Relaxed structures: ZnSiN2

In ZnSiN2, one Si atom in 7 was replaced by Al, Ga or In. All runs used one cell of 28 atoms, in which the atoms and the lattice relaxed.

Al substituting for Si in ZnSiN2 (R3m), 1 in 7, spin-polarized, relaxed in PBEsol (VASP):
{"group": "R3", "cell": {"a": 8.094, "c": 15.537}, "sites": [["Al", "3a", 0, 0, 0.3525], ["N", "3a", 0, 0, 0.237], ["N", "3a", 0, 0, 0.7243], ["N", "9b", 0.0483, 0.811, 0.9108], ["N", "9b", 0.0509, 0.7969, 0.3928], ["N", "9b", 0.1391, 0.4285, 0.7239], ["N", "9b", 0.144, 0.4299, 0.2433], ["Si", "9b", 0.0437, 0.8064, 0.0186], ["Si", "9b", 0.1455, 0.429, 0.3512], ["Zn", "3a", 0, 0, 0.8592], ["Zn", "9b", 0.0481, 0.8077, 0.5257], ["Zn", "9b", 0.142, 0.428, 0.8594]]}

Ga substituting for Si in ZnSiN2 (R3m), 1 in 7, spin-polarized, relaxed in PBEsol (VASP):
{"group": "R3", "cell": {"a": 8.109, "c": 15.564}, "sites": [["Ga", "3a", 0, 0, 0.35], ["N", "3a", 0, 0, 0.2317], ["N", "3a", 0, 0, 0.7245], ["N", "9b", 0.0486, 0.8111, 0.9113], ["N", "9b", 0.052, 0.7927, 0.3939], ["N", "9b", 0.1384, 0.4284, 0.7238], ["N", "9b", 0.1443, 0.43, 0.2436], ["Si", "9b", 0.0429, 0.8063, 0.0189], ["Si", "9b", 0.1459, 0.4298, 0.3514], ["Zn", "3a", 0, 0, 0.8598], ["Zn", "9b", 0.0482, 0.8074, 0.5262], ["Zn", "9b", 0.1394, 0.4249, 0.8588]]}

In substituting for Si in ZnSiN2 (R3m), 1 in 7, relaxed in PBEsol (VASP):
{"group": "R3", "cell": {"a": 8.177, "c": 15.629}, "sites": [["In", "3a", 0, 0, 0.349], ["N", "3a", 0, 0, 0.2181], ["N", "3a", 0, 0, 0.7244], ["N", "9b", 0.0498, 0.8122, 0.9125], ["N", "9b", 0.0557, 0.7794, 0.3964], ["N", "9b", 0.135, 0.4279, 0.7229], ["N", "9b", 0.1453, 0.4302, 0.2436], ["Si", "9b", 0.0385, 0.8055, 0.0199], ["Si", "9b", 0.1481, 0.4331, 0.3515], ["Zn", "3a", 0, 0, 0.861], ["Zn", "9b", 0.0492, 0.8058, 0.5281], ["Zn", "9b", 0.1351, 0.4197, 0.8576]]}
